Relaxed structures: Cs2TcBr4I2

Films of Cs2TcBr4I2 were cut with (100) or (101) faces. Each has the bulk's composition, and bare surfaces. Indices refer to the conventional cell of the ordered crystal (I4/mmm). The in-plane lattice was held at the bulk's, and all atoms relaxed.

The (101) surface of Cs2TcBr4I2 (I4/mmm), 12.4 Å film, relaxed in r2SCAN:
18
Lattice="7.6951 -0.0177 0 -3.5775 6.8129 0 0 0 22.4356" pbc="T T F"
I 1.773 3.571 6.341
Cs 7.412 0.154 6.606
Br 3.571 0.375 6.676
Br 5.439 3.456 6.676
Tc 3.578 2.477 8.07
Br 1.7 1.544 9.473
Br 3.536 4.574 9.473
Cs -0.273 4.811 9.601
I 5.402 1.372 9.736
I -2.429 6.117 12.7
Cs 3.246 2.678 12.835
Br -0.563 2.915 12.963
Br 1.273 5.945 12.963
Tc -0.605 5.012 14.366
Br 2.979 0.301 15.76
Cs 6.834 0.504 15.829
Br 5.23 4.015 15.76
I 1.2 3.918 16.094

The (101) surface of Cs2TcBr4I2 (I4/mmm), 12.4 Å film, relaxed in PBEsol:
18
Lattice="7.4988 0 0 -3.471 6.6472 0 0 0 22.4356" pbc="T T F"
I 1.734 3.493 6.458
Cs 7.241 0.156 6.7
Br 3.502 0.338 6.781
Br 5.349 3.387 6.781
Tc 3.513 2.415 8.185
Br 1.646 1.49 9.556
Br 3.469 4.499 9.556
Cs -0.248 4.694 9.625
I 5.32 1.32 9.812
I -2.406 6.002 12.623
Cs 3.162 2.628 12.811
Br -0.555 2.823 12.88
Br 1.268 5.832 12.88
Tc -0.599 4.907 14.251
Br 2.883 0.337 15.655
Cs 6.643 0.519 15.736
Br 5.064 3.935 15.655
I 1.18 3.829 15.978
